Trigonal Zn7SeTe6 from first principles

The starting structure is that of ZnTe (F-43m), with 1/7 of the Te replaced by Se in one ordered arrangement.

r2SCAN: meta-GGA DFT (our DFT code), gave the structure
HSE06: hybrid DFT (our DFT code), at the r2SCAN geometry

Computing times, on virtual CPUs of a shared AMD EPYC server
Method | k-points | One run
r2SCAN (our DFT code) | 7×7×7 | 1.7 min on 4 CPUs
mBEEF (VASP) | 7×7×7 | not given
HSE06 (our DFT code) | 4×4×4 | 60 s on 6 CPUs
r2SCANh (our DFT code) | 4×4×4 | 80 s on 8 CPUs
One run is the wall time to compute the 14-atom cell from scratch, at fixed geometry with those k-points, plus any analysis of its bands, orbitals and charges, which differs between methods.

Spin-orbit coupling is left out of the properties listed below, though the crystal holds Te. For the thermal conductivity, force constants were fitted to randomly displaced supercells, with k-meshes of their own, for the phonons' Boltzmann equation with three-phonon, four-phonon and isotope scattering. The crystal is perfect, ordered and at its 0 K volume, and conduction and scattering by electrons are left out. With r2SCAN or PBEsol, half of about 90 measured crystals came within a fifth and nine in ten within a factor of 2, not counting the softest and most anharmonic, for which no value is given. Where no program gave Born charges under r2SCAN, PBEsol's were used, which in eleven tests changed a value by up to 4%. A random alloy can conduct several times less than an ordered one, and tens of times less if its masses differ widely. A learned potential lacks long-range dipole forces, and is typically 10 to 25% from DFT.

The crystal is trigonal, R3m (No. 160, hexagonal axes), with a = 4.282 Å, c = 73.316 Å. Its sites are Zn 3a (0, 0, 0.6429), 3a (0, 0, 0.9278), 3a (0, 0, 0.2128), 3a (0, 0, 0.4977), 3a (0, 0, 0.7880), 3a (0, 0, 0.0730), 3a (0, 0, 0.3579); Se 3a (0, 0, 0.8216); Te 3a (0, 0, 0.9638), 3a (0, 0, 0.2488), 3a (0, 0, 0.5338), 3a (0, 0, 0.1090), 3a (0, 0, 0.3940), 3a (0, 0, 0.6789).

Property | r2SCAN | HSE06
Band gap (eV) | 1.22 | 1.70
Formation energy (eV/atom) | −0.591 | n/a
Volume per atom (Å³) | 27.72 | n/a
Mean lattice thermal conductivity at 300 K (W/(m K)) | 10.74 | n/a

In r2SCAN the gap is direct; the valence edge is mainly Te p. rVV10 in the program VASP disagrees on the band gap, giving 0.55 eV. Local-orbital LDA in the program CP2K disagrees on the band gap, giving 0.72 eV.

At 0 K, r2SCAN finds no imaginary vibration at the zone centre.